Monoclinic MgMnIn4Se3S5 from first principles

MgMnIn4Se3S5 was built from MgMnIn4S8 (R3m) by replacing 37.5% of the S by Se in an ordered pattern.

How was it computed?
GPAW relaxed the cell in PBEsol, with GPAW's PBE PAW data sets, plane waves to 550 eV, Gaussian smearing of 0.1 eV. A copy was also relaxed with the machine-learned potential PET-OMat-S.

Computing times, on virtual CPUs of a shared AMD EPYC server
Method | k-points | One run
PBEsol (GPAW) | 5×5×5 | 5.9 min on 8 CPUs
r2SCAN (VASP) | 5×5×5 | not given
HSE06 (VASP) | 3×3×3 | not given
PET-OMat-S | n/a | under 1 s on 1 CPU
PBEsol+DMFT (w2dynamics) | 6×6×6 | not given
One run is the wall time to compute the 14-atom cell from scratch, at fixed geometry with those k-points, plus any analysis of its bands, orbitals and charges, which differs between methods. DMFT's k-points and times are for primitive cells, which can have fewer atoms, and one run covers its bands and all the iterations of its loop.

The formation energy's elemental references include antiferromagnetic fcc Mn and the S8 molecule. The spins were started parallel, and another order may lie lower.

What does the calculation predict?
Method | Formation energy (eV/atom) | Spin moment per atom (μB) | Volume per atom (Å³) | Bulk modulus (GPa)
PBEsol | −0.641 | 0.35 | 23.06 | n/a
PET-OMat-S | −0.644 | n/a | 24.16 | 57

It has no band gap in PBEsol, and the states at the Fermi level are mainly Mn d and S p. Dynamical mean-field theory (PBEsol+DMFT in w2dynamics; U = 6 eV and J = 0.76 eV on Mn d; a static U of 3 eV on S p and 3 eV on Se p) describes the paramagnet at 600 K. Such results depend on U and J, and a gap is typically 0.6 eV off. The paramagnet is an insulator, whose states are 13% Mn d just below the gap and 14% just above. It has a gap of about 0.7 eV and unscreened d moments of up to 4.5 μB.

What is known of its stability?
At 0 K, PET-OMat-S finds no imaginary vibration at the zone centre. Its PBEsol energy of mixing from MgMnIn4S8 and MgMnIn4Se8 in the R3m structure is +12 meV/atom.

Where are the atoms?
The crystal is monoclinic, Cm (No. 8), with a = 13.275 Å, b = 7.717 Å, c = 7.679 Å, β = 124.9°. Its sites are Mg 2a (0.0200, 0, 0.016); Se 2a (0.8699, 0, 0.129), 2a (0.3718, 0, 0.625), 2a (0.8590, 0, 0.615); S 4b (0.1094, 0.276, 0.611), 2a (0.3818, 0, 0.161), 4b (0.1291, 0.274, 0.143); Mn 2a (0.6159, 0, 0.366); In 2a (0.2293, 0, 0.763), 4b (0.3669, 0.256, 0.376), 2a (0.6224, 0, 0.885).